Relaxed structures: CdZn3STe3

In CdZn3STe3, every Cd atom was replaced by Be or Mg. Each began in the structure of CdZn3STe3, and the atoms and the lattice relaxed within its symmetry.

CdZn3STe3 (R3m), relaxed in r2SCAN+D3(BJ)-ATM:
{"group": "R3m", "cell": {"a": 8.489, "c": 10.492}, "sites": [["Cd", "3a", 0, 0, 0.982], ["S", "3a", 0, 0, 0.7377], ["Te", "9b", 0.1727, 0.3454, 0.0884], ["Zn", "9b", 0.177, 0.3541, 0.3384]]}

BeZn3STe3 (R3m), relaxed in r2SCAN+D3(BJ)-ATM:
{"group": "R3m", "cell": {"a": 8.212, "c": 9.987}, "sites": [["Be", "3a", 0, 0, 0.9801], ["S", "3a", 0, 0, 0.7625], ["Te", "9b", 0.0156, 0.5078, 0.7456], ["Zn", "9b", 0.1768, 0.3535, 0.3402]]}

MgZn3STe3 (R3m), relaxed in r2SCAN:
{"group": "R3m", "cell": {"a": 8.468, "c": 10.513}, "sites": [["Mg", "3a", 0, 0, 0.9747], ["S", "3a", 0, 0, 0.7399], ["Te", "9b", 0.1689, 0.3378, 0.0889], ["Zn", "9b", 0.1755, 0.351, 0.3396]]}

MgZn3STe3 (R3m), relaxed in PBEsol:
{"group": "R3m", "cell": {"a": 8.398, "c": 10.469}, "sites": [["Mg", "3a", 0, 0, 0.9725], ["S", "3a", 0, 0, 0.7375], ["Te", "9b", 0.1687, 0.3373, 0.0899], ["Zn", "9b", 0.1752, 0.3504, 0.3401]]}

MgZn3STe3 (R3m), relaxed in r2SCAN+D3(BJ)-ATM:
{"group": "R3m", "cell": {"a": 8.427, "c": 10.471}, "sites": [["Mg", "3a", 0, 0, 0.9741], ["S", "3a", 0, 0, 0.7395], ["Te", "9b", 0.1687, 0.3374, 0.0891], ["Zn", "9b", 0.1755, 0.3509, 0.3397]]}

MgZn3STe3 (R3m), held on the lattice of CdZn3STe3, relaxed in r2SCAN:
{"group": "R3m", "cell": {"a": 8.529, "c": 10.536}, "sites": [["Mg", "3a", 0, 0, 0.9758], ["S", "3a", 0, 0, 0.7403], ["Te", "9b", 0.1692, 0.3385, 0.0884], ["Zn", "9b", 0.1756, 0.3513, 0.3395]]}

MgZn3STe3 (R3m), held on the lattice of CdZn3STe3, relaxed in PBEsol:
{"group": "R3m", "cell": {"a": 8.461, "c": 10.441}, "sites": [["Mg", "3a", 0, 0, 0.9746], ["S", "3a", 0, 0, 0.7382], ["Te", "9b", 0.1693, 0.3387, 0.089], ["Zn", "9b", 0.1756, 0.3511, 0.3401]]}

MgZn3STe3 (R3m), held on the lattice of CdZn3STe3, relaxed in r2SCAN+D3(BJ)-ATM:
{"group": "R3m", "cell": {"a": 8.489, "c": 10.492}, "sites": [["Mg", "3a", 0, 0, 0.9755], ["S", "3a", 0, 0, 0.7401], ["Te", "9b", 0.1691, 0.3382, 0.0885], ["Zn", "9b", 0.1756, 0.3513, 0.3396]]}
